WMo2HfTe8 (Pm)

WMo2HfTe8 was modelled from WMo2VTe8 (Pm; itself made from MoTe2 by substitution) by replacing V by Hf.

Method
We optimised the atoms and lattice with plane-wave PBE+D3(BJ) in GPAW, keeping the symmetry.

Computing times, on virtual CPUs of a shared server
Method | k-points | One run
PBE+D3(BJ) (GPAW) | 5×9×2 | 1.7 min on 8 CPUs
rSCAN (VASP) | 5×9×2 | not given
One run is the wall time to compute the 12-atom cell from scratch, at fixed geometry with those k-points, plus any analysis of its bands, orbitals and charges, which differs between methods.

The density of states is a broadened average over interpolated bands, and can be 20% or more from the value at the Fermi level itself.

Structure
The crystal is monoclinic (Pm). Its primitive cell in extended XYZ format, in Å:
12
Lattice="0 6.504 0.0076 3.472 0 0 0 0.9472 -13.1133" pbc="T T T"
Hf 0 1.262 -0.068
Mo 0 4.868 -6.446
Mo 1.736 2.503 -6.644
Te 1.736 3.871 -11.588
Te 0 3.81 -1.462
Te 0 6.898 -11.022
Te 1.736 0.468 -2.157
Te 0 3.221 -8.579
Te 1.736 4.162 -4.51
Te 1.736 6.481 -7.924
Te 0 0.889 -5.181
W 1.736 6.273 -13.054

Properties
Property | PBE+D3(BJ)
Formation energy (eV/atom) | −0.290
Volume per atom (Å³) | 24.68
Density of states within 0.4 eV of E_F (states/eV per atom) | 0.42

It has no band gap in PBE+D3(BJ), and the states at the Fermi level are mainly Te p and Mo d. Local-orbital rev-vdW-DF2 in the program CP2K disagrees on the volume per atom, giving 26.72 Å³.